HfTiSn2C4 (P3m1)

HfTiSn2C4 was built from HfTiSi2C4 (P3m1; itself made from SiC by substitution) by replacing Si by Sn.

Method
Our DFT code relaxed the cell in r2SCAN, with our DFT code's soft PAW datasets, plane waves to 500 eV, Gaussian smearing of 0.02 eV. A copy was also relaxed with the hybrid HSE06 (our DFT code) and PBEsol (our DFT code).

Computing times, on virtual CPUs of a shared Intel Xeon server
Method | k-points | One run
r2SCAN (our DFT code) | 9×9×3 | 81 s on 1 CPU
PBEsol (our DFT code) | 9×9×3 | 45 s on 1 CPU
r2SCAN+D3(BJ) (our DFT code) | 9×9×3 | 41 s on 1 CPU
MS0 (VASP) | 9×9×3 | not given
DD-PBE0 (VASP) | 5×5×2 | not given
HSE06 (our DFT code) | 5×5×2 | 93 s on 1 CPU
RPA@r2SCAN (VASP) | n/a | not given
One run is the wall time to compute the 8-atom cell from scratch, at fixed geometry with those k-points, plus any analysis of its bands, orbitals and charges, which differs between methods. One run of DD-PBE0 (VASP) leaves out the run for its permittivity. Semilocal runs correct the energies, forces and stresses of HSE06 (our DFT code) for a coarse k-mesh, and a single run's time leaves them out. The RPA's time for a cell covers about twenty starts of its program, on the primitive cell and several k-meshes, which count as one run.

The formation energy's elemental references include diamond-cubic C. The HSE06 k-mesh is coarse, which can put its gap about 0.05 eV off.

Structure
The crystal is trigonal, P3m1 (No. 156), with a = 3.521 Å, c = 11.429 Å. Its sites are C 1a (0, 0, 0.7607), 1c (2/3, 1/3, 0.2491), 1b (1/3, 2/3, 0.5022), 1b (1/3, 2/3, 0.9869); Sn 1b (1/3, 2/3, 0.6952), 1b (1/3, 2/3, 0.1811); Ti 1a (0, 0, 0.9378); Hf 1c (2/3, 1/3, 0.4390). Hf has 4 C at 2.16 to 2.17 Å; Ti has 4 C at 2.02 to 2.11 Å; Sn has 4 C at 2.17 to 2.22 Å.

Properties
Property | Method and value
Band gap (eV) | r2SCAN gives 1.34, HSE06 gives 1.79, PBEsol gives 1.06
Formation energy (eV/atom) | r2SCAN gives 0.184, HSE06 gives 0.274, PBEsol gives 0.337
Volume per atom (Å³) | r2SCAN gives 15.34, HSE06 gives 15.23, PBEsol gives 15.14
Mean static permittivity | r2SCAN gives 17.0
Bulk modulus (GPa) | HSE06 gives 153, PBEsol gives 147
Harmonic-mean electron mass (m_e) | r2SCAN gives 0.542, HSE06 gives 0.531, PBEsol gives 0.497

In r2SCAN the gap is indirect; the conduction edge is mainly Ti d and Hf d.

Stability
At 0 K, r2SCAN finds no imaginary vibration at the zone centre. In r2SCAN it is unstable against its elements. The RPA's numerical error is about 5 meV per atom in a crystal with a clear gap and 15 in one without, or at times three times that, so it doesn't resolve smaller differences. In RPA@r2SCAN (VASP), at the r2SCAN geometry, this crystal's formation energy from the elements is 0.238 eV/atom.